Computed properties of PbTaF6 (R-3)

PbTaF6 was built from PbReF6 (R-3) by replacing Re by Ta.

The DFT code relaxed the cell in PBEsol, with the DFT code's soft PAW datasets, plane waves to 420 eV, Gaussian smearing of 0.1 eV. A copy was also relaxed with the hybrid HSE06.

Computing times, on virtual CPUs of a shared Intel Xeon server
Method | k-points | One run
PBEsol | 8×8×8 | 1.8 min on 1 CPU
HSE06 | 8×8×8 | 1.8 min on 8 CPUs
One run is the wall time to compute the 8-atom cell from scratch, at fixed geometry with those k-points, plus any analysis of its bands, orbitals and charges, which differs between methods.

The cell's proportions changed by 72% as it relaxed. HSE06 tends to make a metal's bands too wide and its moments too large, so a GGA is often nearer to measurement. The density of states is a broadened average over interpolated bands, and can be 20% or more from the value at the Fermi level itself.

Method | Formation energy (eV/atom) | Volume per atom (Å³) | Density of states at E_F (states/eV per atom) | Highest phonon at Γ (cm⁻¹)
PBEsol | −2.739 | 19.27 | 0.47 | 590
HSE06 | −2.852 | 20.19 | 0.45 | 634

It has no band gap in PBEsol, and the states at the Fermi level are mainly Pb p and Ta d. It has none in HSE06 either. r2SCAN in a DFT program has no result, as it relaxes the crystal to another structure. The machine-learned potential MACE-MPA-0 has no result, as it relaxes the crystal to another structure.

At 0 K, PBEsol finds no imaginary vibration at the zone centre.

The crystal is trigonal (R-3). Its primitive cell in POSCAR format:
PbTaF6
1.0
3.4988 2.02 3.6355
-3.4988 2.02 3.6355
0 -4.0401 3.6355
F Ta Pb
6 1 1
Direct
0.6582 0.2309 0.3121
0.3418 0.7691 0.6879
0.2309 0.3121 0.6582
0.7691 0.6879 0.3418
0.3121 0.6582 0.2309
0.6879 0.3418 0.7691
0.5 0.5 0.5
0 0 0